Relaxed structures: Zr2TaGe2

One point defect at a time was put into Zr2TaGe2: Zr vacancy; Ge-on-Zr antisite; Ta vacancy. The perfect cell has 40 atoms. Its lattice was held, and the atoms relaxed.

Zr2TaGe2 (P4/mbm), relaxed in r2SCAN+D3(BJ):
{"group": "P4/mbm", "cell": {"a": 6.939, "c": 3.759}, "sites": [["Ge", "4h", 0.1302, 0.6302, 0.5], ["Ta", "2b", 0, 0, 0.5], ["Zr", "4g", 0.1731, 0.3269, 0]]}

A neutral Zr vacancy in Zr2TaGe2 (P4/mbm), 40-atom cell, relaxed in r2SCAN:
{"group": "Imm2", "cell": {"a": 9.855, "b": 15.123, "c": 9.855}, "sites": [["Ge", "4d", 0, 0.1153, 0.856], ["Ge", "4d", 0, 0.1248, 0.1268], ["Ge", "4d", 0, 0.3735, 0.1313], ["Ge", "4d", 0, 0.3743, 0.8707], ["Ge", "8e", 0.1298, 0.124, 0.504], ["Ge", "8e", 0.1299, 0.3749, 0.5002], ["Ta", "8e", 0.2493, 0.3741, 0.251], ["Ta", "8e", 0.2493, 0.1246, 0.2512], ["Zr", "2a", 0, 0, 0.3271], ["Zr", "2b", 0, 0.5, 0.3261], ["Zr", "2b", 0, 0.5, 0.675], ["Zr", "4c", 0.1726, 0.5, 0.002], ["Zr", "4c", 0.1739, 0, 0.9989], ["Zr", "4d", 0, 0.2474, 0.3287], ["Zr", "4d", 0, 0.25, 0.6747], ["Zr", "8e", 0.1729, 0.2489, 0.9988]]}

A neutral Zr vacancy in Zr2TaGe2 (P4/mbm), 40-atom cell, relaxed in PBEsol:
{"group": "Imm2", "cell": {"a": 9.797, "b": 14.935, "c": 9.797}, "sites": [["Ge", "4d", 0, 0.1131, 0.8539], ["Ge", "4d", 0, 0.125, 0.126], ["Ge", "4d", 0, 0.3733, 0.1315], ["Ge", "4d", 0, 0.3742, 0.8707], ["Ge", "8e", 0.1295, 0.1233, 0.5047], ["Ge", "8e", 0.1298, 0.3748, 0.5005], ["Ta", "8e", 0.2487, 0.3736, 0.2513], ["Ta", "8e", 0.2492, 0.1245, 0.2512], ["Zr", "2a", 0, 0, 0.3259], ["Zr", "2b", 0, 0.5, 0.3264], ["Zr", "2b", 0, 0.5, 0.6749], ["Zr", "4c", 0.172, 0.5, 0.0019], ["Zr", "4c", 0.1745, 0, 0.9999], ["Zr", "4d", 0, 0.2473, 0.3289], ["Zr", "4d", 0, 0.2498, 0.6748], ["Zr", "8e", 0.173, 0.2491, 0.9985]]}

A neutral Zr vacancy in Zr2TaGe2 (P4/mbm), 40-atom cell, relaxed in r2SCAN+D3(BJ):
{"group": "Imm2", "cell": {"a": 9.814, "b": 15.035, "c": 9.814}, "sites": [["Ge", "4d", 0, 0.1147, 0.8557], ["Ge", "4d", 0, 0.1248, 0.1263], ["Ge", "4d", 0, 0.3735, 0.1311], ["Ge", "4d", 0, 0.3743, 0.8709], ["Ge", "8e", 0.1294, 0.1237, 0.5043], ["Ge", "8e", 0.1297, 0.3749, 0.5003], ["Ta", "8e", 0.2493, 0.1245, 0.2512], ["Ta", "8e", 0.2493, 0.3742, 0.251], ["Zr", "2a", 0, 0, 0.3268], ["Zr", "2b", 0, 0.5, 0.3261], ["Zr", "2b", 0, 0.5, 0.6751], ["Zr", "4c", 0.1727, 0.5, 0.002], ["Zr", "4c", 0.1742, 0, 0.9991], ["Zr", "4d", 0, 0.2473, 0.3287], ["Zr", "4d", 0, 0.2499, 0.6748], ["Zr", "8e", 0.173, 0.249, 0.9986]]}

A neutral Ge-on-Zr antisite in Zr2TaGe2 (P4/mbm), 40-atom cell, relaxed in r2SCAN:
{"group": "Imm2", "cell": {"a": 9.855, "b": 15.123, "c": 9.855}, "sites": [["Ge", "2b", 0, 0.5, 0.7235], ["Ge", "4d", 0, 0.1248, 0.1292], ["Ge", "4d", 0, 0.1258, 0.8679], ["Ge", "4d", 0, 0.3689, 0.8749], ["Ge", "4d", 0, 0.3739, 0.1321], ["Ge", "8e", 0.1287, 0.375, 0.4957], ["Ge", "8e", 0.1311, 0.1244, 0.4972], ["Ta", "8e", 0.2448, 0.3815, 0.7481], ["Ta", "8e", 0.2493, 0.1256, 0.7482], ["Zr", "2a", 0, 0, 0.3246], ["Zr", "2a", 0, 0, 0.6726], ["Zr", "2b", 0, 0.5, 0.3239], ["Zr", "4c", 0.1722, 0.5, 0.0033], ["Zr", "4c", 0.1735, 0, 0.9953], ["Zr", "4d", 0, 0.249, 0.3262], ["Zr", "4d", 0, 0.2491, 0.6695], ["Zr", "8e", 0.1747, 0.2491, 0.0006]]}

A neutral Ge-on-Zr antisite in Zr2TaGe2 (P4/mbm), 40-atom cell, relaxed in PBEsol:
{"group": "Imm2", "cell": {"a": 9.797, "b": 14.935, "c": 9.797}, "sites": [["Ge", "2a", 0, 0, 0.7096], ["Ge", "4d", 0, 0.1261, 0.1319], ["Ge", "4d", 0, 0.1293, 0.874], ["Ge", "4d", 0, 0.3742, 0.8684], ["Ge", "4d", 0, 0.3751, 0.1297], ["Ge", "8e", 0.1291, 0.1249, 0.4965], ["Ge", "8e", 0.1309, 0.3755, 0.4977], ["Ta", "8e", 0.2456, 0.1197, 0.7487], ["Ta", "8e", 0.2494, 0.3745, 0.7487], ["Zr", "2a", 0, 0, 0.3241], ["Zr", "2b", 0, 0.5, 0.3252], ["Zr", "2b", 0, 0.5, 0.6728], ["Zr", "4c", 0.1722, 0, 0.0031], ["Zr", "4c", 0.1728, 0.5, 0.9956], ["Zr", "4d", 0, 0.2508, 0.6703], ["Zr", "4d", 0, 0.2508, 0.3268], ["Zr", "8e", 0.1741, 0.2507, 0.0006]]}

A neutral Ge-on-Zr antisite in Zr2TaGe2 (P4/mbm), 40-atom cell, relaxed in r2SCAN+D3(BJ):
{"group": "Imm2", "cell": {"a": 9.814, "b": 15.035, "c": 9.814}, "sites": [["Ge", "2a", 0, 0, 0.7221], ["Ge", "4d", 0, 0.1262, 0.1318], ["Ge", "4d", 0, 0.1309, 0.875], ["Ge", "4d", 0, 0.3742, 0.8682], ["Ge", "4d", 0, 0.3752, 0.129], ["Ge", "8e", 0.1284, 0.1249, 0.4959], ["Ge", "8e", 0.1309, 0.3756, 0.4972], ["Ta", "8e", 0.2448, 0.1187, 0.7481], ["Ta", "8e", 0.2493, 0.3744, 0.7483], ["Zr", "2a", 0, 0, 0.3237], ["Zr", "2b", 0, 0.5, 0.3246], ["Zr", "2b", 0, 0.5, 0.6727], ["Zr", "4c", 0.1722, 0, 0.0032], ["Zr", "4c", 0.1736, 0.5, 0.9954], ["Zr", "4d", 0, 0.2509, 0.6697], ["Zr", "4d", 0, 0.251, 0.3262], ["Zr", "8e", 0.1748, 0.2509, 0.0005]]}

A neutral Ta vacancy in Zr2TaGe2 (P4/mbm), 40-atom cell, relaxed in r2SCAN:
{"group": "I4/m", "cell": {"a": 9.855, "c": 15.123}, "sites": [["Ge", "8h", 0.12, 0.7507, 0], ["Ge", "8h", 0.1215, 0.7504, 0.5], ["Ge", "16i", 0.1197, 0.7503, 0.2508], ["Ta", "2b", 0, 0, 0.5], ["Ta", "4c", 0, 0.5, 0], ["Ta", "4d", 0, 0.5, 0.25], ["Ta", "4e", 0, 0, 0.26], ["Zr", "16i", 0.0764, 0.251, 0.3763], ["Zr", "16i", 0.0767, 0.2497, 0.1251]]}

A neutral Ta vacancy in Zr2TaGe2 (P4/mbm), 40-atom cell, relaxed in PBEsol:
{"group": "I4/m", "cell": {"a": 9.797, "c": 14.935}, "sites": [["Ge", "8h", 0.1196, 0.7516, 0], ["Ge", "8h", 0.1214, 0.7504, 0.5], ["Ge", "16i", 0.1197, 0.7504, 0.2506], ["Ta", "2b", 0, 0, 0.5], ["Ta", "4c", 0, 0.5, 0], ["Ta", "4d", 0, 0.5, 0.25], ["Ta", "4e", 0, 0, 0.2596], ["Zr", "16i", 0.0766, 0.2511, 0.3762], ["Zr", "16i", 0.0769, 0.2502, 0.1252]]}

A neutral Ta vacancy in Zr2TaGe2 (P4/mbm), 40-atom cell, relaxed in r2SCAN+D3(BJ):
{"group": "I4/m", "cell": {"a": 9.814, "c": 15.035}, "sites": [["Ge", "8h", 0.1199, 0.7512, 0], ["Ge", "8h", 0.1218, 0.7503, 0.5], ["Ge", "16i", 0.1199, 0.7502, 0.2508], ["Ta", "2b", 0, 0, 0.5], ["Ta", "4c", 0, 0.5, 0], ["Ta", "4d", 0, 0.5, 0.25], ["Ta", "4e", 0, 0, 0.2599], ["Zr", "16i", 0.0764, 0.2511, 0.3763], ["Zr", "16i", 0.0765, 0.2492, 0.1251]]}
